Relaxed structures: BeGeN2

Films of BeGeN2 with (010) faces were cut to different thicknesses. Each has the bulk's composition, and bare surfaces. Indices refer to the conventional cell of the ordered crystal (Pna21). The in-plane lattice was held at the bulk's, and all atoms relaxed.

BeGeN2 (Pna21), relaxed in HSE06:
{"group": "Pna2_1", "cell": {"a": 5.137, "b": 5.893, "c": 4.823}, "sites": [["Be", "4a", 0.0803, 0.1251, 0.0005], ["Ge", "4a", 0.0905, 0.6245, 0.0001], ["N", "4a", 0.0736, 0.1172, 0.3667], ["N", "4a", 0.0891, 0.6324, 0.3862]]}

BeGeN2 (Pna21), relaxed in PBEsol:
{"group": "Pna2_1", "cell": {"a": 5.143, "b": 5.903, "c": 4.837}, "sites": [["Be", "4a", 0.0805, 0.1252, 0.0006], ["Ge", "4a", 0.0905, 0.6245, 0.0003], ["N", "4a", 0.0728, 0.116, 0.3653], ["N", "4a", 0.09, 0.6336, 0.3873]]}

BeGeN2 (Pna21), relaxed in r2SCAN:
{"group": "Pna2_1", "cell": {"a": 5.144, "b": 5.906, "c": 4.838}, "sites": [["Be", "4a", 0.0803, 0.1251, 0.0005], ["Ge", "4a", 0.09, 0.6246, 0.0003], ["N", "4a", 0.0739, 0.1171, 0.3665], ["N", "4a", 0.0892, 0.6326, 0.3861]]}

BeGeN2 (Pna21), relaxed in r2SCAN+rVV10:
{"group": "Pna2_1", "cell": {"a": 5.137, "b": 5.898, "c": 4.832}, "sites": [["Be", "4a", 0.0803, 0.1251, 0.0005], ["Ge", "4a", 0.0902, 0.6245, 0.0003], ["N", "4a", 0.0736, 0.1169, 0.3662], ["N", "4a", 0.0894, 0.6328, 0.3864]]}

The (010) surface of BeGeN2 (Pna21), 5.9 Å film, relaxed in HSE06:
16
Lattice="4.8229 0 0 0 5.1367 0 0 0 17.5285" pbc="T T F"
N 0.588 0.499 6.56
N 3.146 2.199 6.601
Ge 2.34 0.673 6.773
Be 4.709 1.985 6.787
Be 2.414 3.006 7.897
N 0.658 2.915 7.969
Ge 0.011 4.633 7.977
N 2.98 4.636 8.019
N 2.98 2.068 9.509
N 0.658 0.347 9.559
Be 2.414 0.438 9.632
Ge 0.011 2.064 9.551
Be 4.709 4.554 10.742
Ge 2.34 3.242 10.755
N 3.146 4.768 10.928
N 0.588 3.067 10.968

The (010) surface of BeGeN2 (Pna21), 5.9 Å film, relaxed in PBEsol:
16
Lattice="4.837 0 0 0 5.1429 0 0 0 17.5285" pbc="T T F"
N 0.584 0.501 6.548
N 3.158 2.211 6.602
Ge 2.349 0.67 6.763
Be 4.726 1.992 6.781
Be 2.421 3 7.916
N 0.668 2.918 7.961
Ge 0.01 4.641 7.979
N 2.981 4.639 8.038
Ge 0.01 2.069 9.55
N 2.981 2.067 9.491
N 0.668 0.346 9.567
Be 2.421 0.429 9.612
Be 4.726 4.563 10.747
Ge 2.349 3.242 10.766
N 3.158 4.783 10.927
N 0.584 3.072 10.98

The (010) surface of BeGeN2 (Pna21), 5.9 Å film, relaxed in r2SCAN:
16
Lattice="4.8375 0 0 0 5.1442 0 0 0 17.5285" pbc="T T F"
N 0.591 0.504 6.558
N 3.156 2.2 6.6
Ge 2.351 0.665 6.755
Be 4.725 1.993 6.779
Be 2.416 3.009 7.894
N 0.66 2.923 7.965
Ge 0.01 4.642 7.975
N 2.989 4.641 8.019
N 2.989 2.069 9.51
N 0.66 0.351 9.563
Be 2.416 0.437 9.634
Ge 0.01 2.07 9.553
Be 4.725 4.565 10.749
Ge 2.351 3.237 10.773
N 3.156 4.773 10.928
N 0.591 3.076 10.97

The (010) surface of BeGeN2 (Pna21), 5.9 Å film, relaxed in r2SCAN+rVV10:
16
Lattice="4.8321 0 0 0 5.1375 0 0 0 17.5285" pbc="T T F"
N 0.589 0.5 6.556
N 3.152 2.201 6.599
Ge 2.349 0.663 6.755
Be 4.721 1.992 6.776
Be 2.414 3.004 7.899
N 0.66 2.918 7.965
Ge 0.01 4.636 7.977
N 2.984 4.636 8.024
N 2.984 2.067 9.504
N 0.66 0.349 9.563
Be 2.414 0.435 9.63
Ge 0.01 2.067 9.552
Ge 2.349 3.232 10.774
Be 4.721 4.561 10.753
N 3.152 4.77 10.929
N 0.589 3.069 10.973

The (010) surface of BeGeN2 (Pna21), 8.9 Å film, relaxed in HSE06:
24
Lattice="4.8229 0 0 0 5.1367 0 0 0 20.48" pbc="T T F"
N 0.584 0.523 6.56
N 3.145 2.228 6.6
Ge 2.335 0.705 6.769
Be 4.708 2.014 6.776
N 0.658 2.949 7.965
Be 2.426 3.015 7.952
Ge 0.007 4.663 7.986
N 2.973 4.671 8.041
N 0.643 0.369 9.546
Be 2.41 0.417 9.531
Ge 0.007 2.102 9.512
N 2.966 2.113 9.464
Be 4.821 4.72 10.949
N 3.055 4.767 10.934
N 0.555 3.024 11.016
Ge 2.418 3.035 10.968
N 0.561 0.466 12.439
Ge 2.419 0.474 12.494
Be 0.014 2.122 12.528
N 3.069 2.188 12.515
Be 2.296 3.123 13.704
Ge 4.746 4.432 13.711
N 0.733 2.908 13.88
N 2.995 4.614 13.92

The (010) surface of BeGeN2 (Pna21), 8.9 Å film, relaxed in PBEsol:
24
Lattice="4.837 0 0 0 5.1429 0 0 0 20.48" pbc="T T F"
N 0.581 0.524 6.546
N 3.157 2.238 6.597
Ge 2.346 0.7 6.756
Be 4.725 2.019 6.769
N 0.668 2.95 7.954
Be 2.43 3.012 7.957
Ge 0.006 4.67 7.985
N 2.977 4.667 8.049
Be 2.415 0.418 9.525
Ge 0.004 2.104 9.509
N 2.967 2.112 9.455
N 0.652 0.366 9.553
N 3.071 4.777 10.927
N 0.549 3.031 11.025
Ge 2.422 3.039 10.971
Be 4.833 4.725 10.955
N 0.558 0.475 12.431
Ge 2.425 0.473 12.495
Be 0.011 2.131 12.523
N 3.086 2.193 12.526
Be 2.306 3.124 13.711
Ge 4.764 4.443 13.724
N 0.738 2.905 13.883
N 2.999 4.619 13.934

The (010) surface of BeGeN2 (Pna21), 8.9 Å film, relaxed in r2SCAN:
24
Lattice="4.8375 0 0 0 5.1442 0 0 0 20.48" pbc="T T F"
N 0.588 0.526 6.555
N 3.155 2.227 6.595
Ge 2.347 0.694 6.746
Be 4.724 2.019 6.765
Be 2.429 3.016 7.947
N 0.66 2.954 7.958
Ge 0.006 4.671 7.983
N 2.982 4.673 8.037
N 0.645 0.371 9.547
Be 2.415 0.418 9.528
Ge 0.004 2.107 9.511
N 2.975 2.115 9.461
N 3.064 4.773 10.933
N 0.556 3.029 11.019
Ge 2.423 3.037 10.969
Be 4.833 4.726 10.952
N 0.563 0.471 12.443
Ge 2.425 0.473 12.497
Be 0.011 2.128 12.533
N 3.078 2.19 12.522
Be 2.305 3.125 13.715
Ge 4.766 4.45 13.734
N 0.736 2.917 13.885
N 3.006 4.619 13.925

The (010) surface of BeGeN2 (Pna21), 8.9 Å film, relaxed in r2SCAN+rVV10:
24
Lattice="4.8321 0 0 0 5.1375 0 0 0 20.48" pbc="T T F"
N 0.585 0.522 6.555
N 3.15 2.227 6.595
Ge 2.345 0.692 6.747
Be 4.719 2.018 6.764
N 0.66 2.949 7.96
Be 2.426 3.011 7.95
Ge 0.007 4.664 7.985
N 2.978 4.667 8.042
N 0.646 0.369 9.549
Be 2.412 0.418 9.528
Ge 0.004 2.103 9.512
N 2.97 2.112 9.46
N 3.062 4.768 10.931
N 0.554 3.026 11.02
Ge 2.42 3.034 10.968
Be 4.828 4.72 10.952
N 0.561 0.47 12.438
Ge 2.423 0.473 12.495
Be 0.01 2.126 12.53
N 3.076 2.189 12.52
Be 2.303 3.119 13.716
Ge 4.761 4.446 13.733
N 0.734 2.91 13.885
N 3.001 4.615 13.925

The (010) surface of BeGeN2 (Pna21), 11.8 Å film, relaxed in HSE06:
32
Lattice="4.8229 0 0 0 5.1367 0 0 0 23.4315" pbc="T T F"
N 0.583 0.51 6.562
N 3.144 2.215 6.602
Ge 2.333 0.691 6.769
Be 4.706 2 6.78
N 0.656 2.936 7.971
Be 2.425 3.001 7.956
Ge 0.006 4.651 7.99
N 2.971 4.657 8.042
N 0.643 0.355 9.547
Be 2.407 0.403 9.526
Ge 0.004 2.087 9.514
N 2.964 2.1 9.466
N 3.057 4.746 10.929
N 0.554 3.012 11.023
Ge 2.416 3.019 10.974
Be 0.002 4.71 10.973
N 0.554 0.444 12.409
Ge 2.416 0.451 12.458
Be 0.002 2.142 12.458
N 3.057 2.177 12.502
N 0.643 2.924 13.884
Be 2.407 2.971 13.905
Ge 0.004 4.655 13.918
N 2.964 4.668 13.966
Ge 0.006 2.082 15.441
N 2.971 2.089 15.39
N 0.656 0.367 15.461
Be 2.425 0.432 15.476
Ge 2.333 3.259 16.662
Be 4.706 4.569 16.652
N 3.144 4.783 16.83
N 0.583 3.078 16.87

The (010) surface of BeGeN2 (Pna21), 11.8 Å film, relaxed in PBEsol:
32
Lattice="4.837 0 0 0 5.1429 0 0 0 23.4315" pbc="T T F"
N 0.58 0.512 6.545
N 3.156 2.225 6.597
Ge 2.345 0.687 6.753
Be 4.724 2.006 6.77
N 0.666 2.937 7.958
Be 2.43 2.999 7.958
Ge 0.006 4.658 7.986
N 2.976 4.655 8.047
Be 2.413 0.405 9.519
Ge 0.001 2.09 9.509
N 2.966 2.099 9.454
N 0.651 0.353 9.552
N 3.073 4.756 10.92
N 0.549 3.021 11.028
Ge 2.421 3.023 10.973
Be 0 4.716 10.973
N 0.549 0.45 12.403
Ge 2.421 0.452 12.458
Be 0 2.144 12.458
N 3.073 2.185 12.511
N 0.651 2.924 13.879
Be 2.413 2.977 13.913
Ge 0.001 4.661 13.922
N 2.966 4.671 13.977
Ge 0.006 2.087 15.446
N 2.976 2.083 15.384
N 0.666 0.366 15.473
Be 2.43 0.427 15.474
Ge 2.345 3.258 16.678
Be 4.724 4.578 16.662
N 3.156 4.797 16.834
N 0.58 3.083 16.887

The (010) surface of BeGeN2 (Pna21), 11.8 Å film, relaxed in r2SCAN:
32
Lattice="4.8375 0 0 0 5.1442 0 0 0 23.4315" pbc="T T F"
N 0.586 0.513 6.553
N 3.154 2.215 6.594
Ge 2.346 0.682 6.743
Be 4.723 2.007 6.765
Be 2.429 3.003 7.948
N 0.658 2.942 7.961
Ge 0.006 4.66 7.983
N 2.981 4.661 8.035
N 0.645 0.358 9.544
Be 2.413 0.405 9.52
Ge 0.002 2.093 9.509
N 2.972 2.103 9.46
N 3.067 4.752 10.926
N 0.555 3.018 11.022
Ge 2.422 3.022 10.973
Be 0.001 4.718 10.972
N 0.555 0.446 12.409
Ge 2.422 0.45 12.459
Be 0.001 2.146 12.46
N 3.067 2.18 12.506
N 0.645 2.93 13.887
Be 2.413 2.977 13.911
Ge 0.002 4.665 13.922
N 2.972 4.675 13.971
Ge 0.006 2.088 15.449
N 2.981 2.089 15.397
N 0.658 0.37 15.47
Be 2.429 0.431 15.484
Ge 2.346 3.254 16.688
Be 4.723 4.579 16.666
N 3.154 4.787 16.838
N 0.586 3.085 16.878

The (010) surface of BeGeN2 (Pna21), 11.8 Å film, relaxed in r2SCAN+rVV10:
32
Lattice="4.8321 0 0 0 5.1375 0 0 0 23.4315" pbc="T T F"
N 0.584 0.51 6.554
N 3.15 2.215 6.596
Ge 2.344 0.68 6.746
Be 4.719 2.006 6.765
N 0.659 2.937 7.965
Be 2.426 2.998 7.953
Ge 0.006 4.653 7.987
N 2.977 4.655 8.041
N 0.646 0.357 9.548
Be 2.41 0.405 9.522
Ge 0.002 2.089 9.512
N 2.968 2.1 9.461
N 3.065 4.748 10.926
N 0.553 3.016 11.024
Ge 2.419 3.019 10.973
Be 0.001 4.712 10.973
N 0.553 0.447 12.407
Ge 2.419 0.451 12.458
Be 0.001 2.143 12.459
N 3.065 2.179 12.506
N 0.646 2.925 13.883
Be 2.41 2.974 13.909
Ge 0.002 4.658 13.919
N 2.968 4.669 13.97
Ge 0.006 2.084 15.444
N 2.977 2.086 15.39
N 0.659 0.368 15.467
Be 2.426 0.43 15.479
Ge 2.344 3.248 16.685
Be 4.719 4.575 16.666
N 3.15 4.784 16.835
N 0.584 3.079 16.877

The (010) surface of BeGeN2 (Pna21), 14.8 Å film, relaxed in HSE06:
40
Lattice="4.8229 0 0 0 5.1367 0 0 0 26.383" pbc="T T F"
N 0.582 0.523 6.564
N 3.143 2.228 6.604
Ge 2.333 0.704 6.772
Be 4.706 2.014 6.782
N 0.656 2.949 7.973
Be 2.425 3.014 7.958
Ge 0.006 4.664 7.993
N 2.971 4.671 8.045
N 0.642 0.369 9.55
Be 2.407 0.417 9.53
Ge 0.003 2.1 9.515
N 2.963 2.113 9.468
N 3.057 4.758 10.935
N 0.553 3.026 11.024
Ge 2.415 3.031 10.978
Be 0.002 4.724 10.976
N 0.552 0.457 12.411
Ge 2.414 0.466 12.459
Be 0 2.156 12.454
N 3.057 2.191 12.504
N 0.646 2.946 13.879
Be 2.412 2.981 13.929
Ge 0.002 4.671 13.924
N 2.963 4.679 13.972
N 0.645 0.378 15.448
Be 2.413 0.412 15.407
Ge 0.004 2.105 15.405
N 2.965 2.111 15.359
N 3.053 4.768 16.833
N 0.551 3.023 16.915
Ge 2.414 3.037 16.868
Be 4.818 4.72 16.853
N 0.559 0.466 18.338
Ge 2.417 0.473 18.39
Be 0.013 2.123 18.425
N 3.067 2.188 18.41
Be 2.294 3.123 19.601
Ge 4.744 4.432 19.611
N 0.731 2.908 19.779
N 2.993 4.614 19.819

The (010) surface of BeGeN2 (Pna21), 14.8 Å film, relaxed in PBEsol:
40
Lattice="4.837 0 0 0 5.1429 0 0 0 26.383" pbc="T T F"
N 0.579 0.524 6.545
N 3.156 2.238 6.597
Ge 2.344 0.699 6.754
Be 4.724 2.019 6.769
N 0.666 2.95 7.958
Be 2.429 3.011 7.958
Ge 0.006 4.671 7.986
N 2.975 4.667 8.048
Be 2.413 0.418 9.52
Ge 0.001 2.102 9.508
N 2.965 2.112 9.454
N 0.651 0.366 9.552
N 3.072 4.768 10.924
N 0.548 3.034 11.027
Ge 2.42 3.035 10.974
Be 0 4.729 10.974
N 0.547 0.463 12.403
Ge 2.419 0.467 12.458
N 3.072 2.198 12.51
Be 4.836 2.157 12.452
N 0.654 2.945 13.873
Be 2.417 2.986 13.931
Ge 0 4.676 13.925
N 2.966 4.68 13.98
Be 2.419 0.414 15.409
Ge 0.002 2.108 15.409
N 2.967 2.108 15.356
N 0.653 0.375 15.459
N 3.069 4.777 16.831
N 0.546 3.031 16.929
Ge 2.419 3.04 16.875
Be 4.831 4.725 16.863
N 0.557 0.476 18.335
Ge 2.424 0.472 18.397
Be 0.011 2.132 18.425
N 3.085 2.193 18.425
Be 2.305 3.124 19.614
Ge 4.763 4.444 19.629
N 0.737 2.905 19.786
N 2.998 4.619 19.838

The (010) surface of BeGeN2 (Pna21), 14.8 Å film, relaxed in r2SCAN:
40
Lattice="4.8375 0 0 0 5.1442 0 0 0 26.383" pbc="T T F"
N 0.586 0.525 6.552
N 3.154 2.227 6.593
Ge 2.345 0.694 6.743
Be 4.722 2.019 6.764
Be 2.429 3.015 7.947
N 0.658 2.955 7.96
Ge 0.005 4.672 7.982
N 2.98 4.674 8.035
N 0.644 0.371 9.544
Be 2.412 0.418 9.52
Ge 0.001 2.105 9.507
N 2.972 2.116 9.459
N 3.066 4.764 10.928
N 0.554 3.031 11.02
Ge 2.421 3.033 10.973
Be 0.001 4.731 10.971
N 0.553 0.458 12.408
Ge 2.419 0.464 12.457
N 3.067 2.193 12.503
Be 4.837 2.159 12.453
N 0.648 2.951 13.88
Be 2.418 2.986 13.93
Ge 0.001 4.68 13.926
N 2.972 4.686 13.974
Be 2.42 0.413 15.412
Ge 0.002 2.111 15.41
N 2.973 2.113 15.363
N 0.647 0.38 15.455
N 3.063 4.774 16.839
N 0.553 3.029 16.924
Ge 2.42 3.039 16.876
Be 4.831 4.726 16.863
N 0.562 0.471 18.348
Ge 2.424 0.472 18.401
Be 0.01 2.129 18.436
N 3.077 2.189 18.423
Be 2.304 3.125 19.619
Ge 4.764 4.45 19.64
N 0.735 2.917 19.79
N 3.005 4.619 19.831

The (010) surface of BeGeN2 (Pna21), 14.8 Å film, relaxed in r2SCAN+rVV10:
40
Lattice="4.8321 0 0 0 5.1375 0 0 0 26.383" pbc="T T F"
N 0.584 0.522 6.555
N 3.149 2.227 6.597
Ge 2.343 0.692 6.748
Be 4.718 2.018 6.766
N 0.659 2.949 7.965
Be 2.426 3.01 7.954
Ge 0.006 4.665 7.989
N 2.976 4.667 8.043
N 0.645 0.369 9.549
Be 2.41 0.417 9.524
Ge 0.001 2.102 9.512
N 2.967 2.112 9.461
N 3.064 4.759 10.93
N 0.553 3.028 11.024
Ge 2.418 3.03 10.975
Be 0.001 4.725 10.974
N 0.551 0.459 12.408
Ge 2.417 0.465 12.458
N 3.065 2.192 12.505
Be 4.831 2.156 12.453
N 0.649 2.946 13.878
Be 2.415 2.982 13.93
Ge 0.001 4.673 13.925
N 2.967 4.679 13.975
Be 2.417 0.413 15.409
Ge 0.002 2.107 15.408
N 2.969 2.109 15.359
N 0.648 0.378 15.453
N 3.061 4.769 16.833
N 0.551 3.025 16.922
Ge 2.417 3.036 16.871
Be 4.826 4.72 16.859
N 0.56 0.47 18.34
Ge 2.422 0.472 18.394
Be 0.01 2.127 18.429
N 3.075 2.189 18.418
Be 2.302 3.12 19.617
Ge 4.759 4.446 19.635
N 0.733 2.91 19.786
N 3 4.616 19.828
